Relaxed structures: Cd4STe3

In Cd4STe3, a fraction x of the S atoms was replaced by Se. Every composition used one cell of 16 atoms with 2 of these sites, and the atoms and the lattice relaxed.

Cd4STe3 (Cm), relaxed in PBEsol (GPAW):
{"group": "Cm", "cell": {"a": 7.719, "b": 4.467, "c": 14.804, "beta": 100.1}, "sites": [["Cd", "2a", 0.0057, 0.5, 0.5173], ["Cd", "2a", 0.2441, 0, 0.7324], ["Cd", "2a", 0.2519, 0.5, 0.2551], ["Cd", "2a", 0.498, 0.5, 0.9938], ["S", "2a", 0.1865, 0, 0.5595], ["Te", "2a", 0.188, 0.5, 0.064], ["Te", "2a", 0.4342, 0.5, 0.8028], ["Te", "2a", 0.4417, 0, 0.325]]}

Cd4STe3 (Cm), relaxed in r2SCAN (VASP):
{"group": "Cm", "cell": {"a": 7.822, "b": 4.523, "c": 14.999, "beta": 100.08}, "sites": [["Cd", "2a", 0.0057, 0.5, 0.5173], ["Cd", "2a", 0.2441, 0, 0.7322], ["Cd", "2a", 0.2519, 0.5, 0.2553], ["Cd", "2a", 0.4979, 0.5, 0.9938], ["S", "2a", 0.1866, 0, 0.5598], ["Te", "2a", 0.1879, 0.5, 0.064], ["Te", "2a", 0.4341, 0.5, 0.8025], ["Te", "2a", 0.4418, 0, 0.3252]]}

Cd8SeSTe6 (Pm), relaxed in r2SCAN (VASP):
{"group": "Pm", "cell": {"a": 7.862, "b": 4.547, "c": 15.059, "beta": 100.1}, "sites": [["Cd", "1a", 0.0015, 0, 0.0052], ["Cd", "1a", 0.2483, 0, 0.7468], ["Cd", "1a", 0.4861, 0, 0.4853], ["Cd", "1a", 0.7545, 0, 0.2618], ["Cd", "1b", 0.0045, 0.5, 0.486], ["Cd", "1b", 0.2554, 0.5, 0.2669], ["Cd", "1b", 0.5019, 0.5, 0.0049], ["Cd", "1b", 0.7481, 0.5, 0.7444], ["S", "1b", 0.3137, 0.5, 0.4395], ["Se", "1a", 0.8131, 0, 0.4406], ["Te", "1a", 0.0674, 0, 0.1962], ["Te", "1a", 0.3123, 0, 0.937], ["Te", "1a", 0.5571, 0, 0.6766], ["Te", "1b", 0.0605, 0.5, 0.6776], ["Te", "1b", 0.5635, 0.5, 0.1954], ["Te", "1b", 0.812, 0.5, 0.9358]]}

Cd4SeTe3 (Cm), relaxed in PBEsol (GPAW):
{"group": "Cm", "cell": {"a": 7.801, "b": 4.514, "c": 14.933, "beta": 100.12}, "sites": [["Cd", "2a", 0.0037, 0.5, 0.5109], ["Cd", "2a", 0.2465, 0, 0.7395], ["Cd", "2a", 0.2512, 0.5, 0.2532], ["Cd", "2a", 0.4988, 0.5, 0.9962], ["Se", "2a", 0.1867, 0, 0.5604], ["Te", "2a", 0.1877, 0.5, 0.0633], ["Te", "2a", 0.4354, 0.5, 0.8063], ["Te", "2a", 0.4401, 0, 0.3201]]}

Cd4SeTe3 (Cm), relaxed in r2SCAN (VASP):
{"group": "Cm", "cell": {"a": 7.902, "b": 4.57, "c": 15.128, "beta": 100.09}, "sites": [["Cd", "2a", 0.0037, 0.5, 0.5112], ["Cd", "2a", 0.2463, 0, 0.7391], ["Cd", "2a", 0.2513, 0.5, 0.2534], ["Cd", "2a", 0.4988, 0.5, 0.9961], ["Se", "2a", 0.1867, 0, 0.5605], ["Te", "2a", 0.1878, 0.5, 0.0633], ["Te", "2a", 0.4352, 0.5, 0.806], ["Te", "2a", 0.4402, 0, 0.3204]]}
